Orthorhombic Co5Cu3 from first principles

The starting structure is that of Co (P6_3/mmc), with 3/8 of the Co replaced by Cu in one ordered arrangement.

How was it computed?
Structure relaxed by PBEsol in the program VASP. Relaxed separately: the machine-learned potential SevenNet-0.

Computing times, on virtual CPUs of a shared server
Method | k-points | One run
PBEsol (VASP) | 9×9×9 | 2.9 min on 8 CPUs
SevenNet-0 | n/a | under 1 s on 1 CPU
One run is the wall time to compute the 8-atom cell from scratch, at fixed geometry with those k-points, plus any analysis of its bands, orbitals and charges, which differs between methods.

The density of states is a broadened average over interpolated bands, and can be 20% or more from the value at the Fermi level itself. The spins were started parallel, and another order may lie lower. The k-mesh alone can make changes of about 3% in the density of states, so its trend here is hardly resolved.

Where are the atoms?
The crystal is orthorhombic (Fmm2). Its primitive cell in extended XYZ format, in Å:
8
Lattice="0 4.2894 4.0684 -2.4638 4.2894 0 -2.4638 0 4.0684" pbc="T T T"
Co -3.696 6.802 6.103
Co -2.464 4.664 6.074
Co -2.464 6.058 4.068
Co -2.464 4.664 2.063
Co -1.232 2.513 2.034
Cu -1.226 3.918 4.068
Cu -2.464 1.779 4.068
Cu -3.701 3.918 4.068

What does the calculation predict?
Property | PBEsol | SevenNet-0
Formation energy (eV/atom) | 0.145 | 0.131
Spin moment per atom (μB) | 1.01 | n/a
Volume per atom (Å³) | 10.75 | 11.37
Bulk modulus (GPa) | n/a | 150
Density of states at E_F (states/eV per atom) | 0.97 | n/a

It has no band gap in PBEsol, and the states at the Fermi level are mainly Co d. The force field MEAM disagrees on the bulk modulus, giving 192 GPa.

What is known of its stability?
At 0 K, SevenNet-0 finds no imaginary vibration in a supercell of 64 atoms. In PBEsol it is unstable against its elements.